Magnetic moments of CsKCo2F8 (P4/nmm)

The starting structure is that of CsMnF4 (P4/nmm), with Mn replaced by Co, and the Cs on one of its sites replaced by K.

Method
VASP relaxed the atoms and the lattice in PBE+U, with PBE PAW potentials (F, K_sv, Co, Cs_sv), a 520 eV cutoff, Gaussian smearing of 0.05 eV, U = 3.32 eV on Co d and 3×3×4 k-points along the computed cell's own vectors. r2SCAN was run once at that geometry, with no U, from the same starting spins. The spins are collinear and spin–orbit coupling is left out, so no moment has an orbital part. An atom's moment is the part within a sphere round it, so the atoms' moments needn't add up to the cell's. In a test, such moments on V to Ni lay typically 0.2 to 0.4 μB from measured ordered moments. In a test, a search of spin orders like the one below ended with antiparallel spins for three in four known antiferromagnets, and with parallel ones for seven in eight ferromagnets.

Computing times, on virtual CPUs of a shared Intel Xeon server
Method | k-points | Work | Runs | Total CPU time
PBE+U (VASP) | 3×3×4 | 1 cell of 24 atoms, relaxed | 13 | 8.7 h
r2SCAN (VASP) | 3×3×4 | 1 cell of 24 atoms, fixed geometry | 1 | 83 min
A total includes any relaxation, mostly from another method's geometry, and further runs for band edges, spin states, other properties or references, whose cells and meshes can differ.

A machine-learned potential finds that the relaxed structure, once disturbed, distorts and gains about 17 meV per atom or more. The PBE+U formation energy is against the pure elements, each relaxed by the same method but with no U on Co. It includes the fitted corrections of Wang et al. (2021) that the Materials Project uses: −0.462 eV for each F and −1.638 eV for each Co. In a test on known compounds, such values lay typically 0.05 eV per atom from measured enthalpies, and over 0.18 in one case of ten. It doesn't show whether the crystal is stable against other compounds.

Structure
The crystal is tetragonal (P4/nmm). Its 24-atom cell in JSON:
{"lattice_angstrom": [[7.841, 0.0, 0.0], [0.0, 7.841, 0.0], [0.0, 0.0, 6.3214]], "species": ["F", "F", "F", "F", "F", "F", "F", "F", "F", "F", "F", "F", "F", "F", "F", "F", "K", "K", "Co", "Co", "Co", "Co", "Cs", "Cs"], "fractional": [[0.7457, 0.5, 0.0513], [0.0, 0.7543, 0.0513], [0.0, 0.2457, 0.0513], [0.2543, 0.5, 0.0513], [0.7543, 0.0, 0.9487], [0.2457, 0.0, 0.9487], [0.5, 0.7457, 0.9487], [0.5, 0.2543, 0.9487], [0.7202, 0.2202, 0.2852], [0.7202, 0.7798, 0.2852], [0.2798, 0.2202, 0.2852], [0.2798, 0.7798, 0.2852], [0.7798, 0.7202, 0.7148], [0.2202, 0.2798, 0.7148], [0.2202, 0.7202, 0.7148], [0.7798, 0.2798, 0.7148], [0.0, 0.0, 0.5], [0.5, 0.5, 0.5], [0.75, 0.25, 0.0], [0.75, 0.75, 0.0], [0.25, 0.25, 0.0], [0.25, 0.75, 0.0], [0.0, 0.5, 0.4376], [0.5, 0.0, 0.5624]]}

Spin moments in μB, in the same order of atoms:
PBE+U: 0.00 0.00 0.00 0.00 0.00 0.00 0.00 0.00 0.17 −0.17 −0.17 0.17 −0.17 −0.17 0.17 0.17 0.00 0.00 3.22 −3.22 −3.22 3.22 0.00 0.00
r2SCAN: 0.00 0.00 0.00 0.00 0.00 0.00 0.00 0.00 0.18 −0.18 −0.18 0.18 −0.18 −0.18 0.18 0.18 0.00 0.00 3.19 −3.19 −3.19 3.19 0.00 0.00

Results
Net spin moment of the 24-atom cell: PBE+U gives 0.00 μB, r2SCAN gives 0.00 μB
Formation energy: PBE+U gives −2.558 eV/atom
Volume: PBE+U gives 16.19 Å³ per atom

In PBE+U the state given has antiparallel spins that cancel, and a gap at the computed k-points. Its spins started with sizes of 4 μB on Co. The crystal was first relaxed from a start with parallel spins, and two other patterns of signs were then tried at that geometry. The lower lay 113 meV per atom of Co below the first state, so it was relaxed in its turn and is the one given. The first had parallel spins, with a net moment of 16.00 μB for this cell. An order that wasn't tried may lie lower. The same was done from low starting moments on Co, which ended 148 meV per atom higher, with no moment on Co. The relaxation kept the symmetry of the atoms and their starting spins. Any distortions of under 0.02 Å were then averaged out.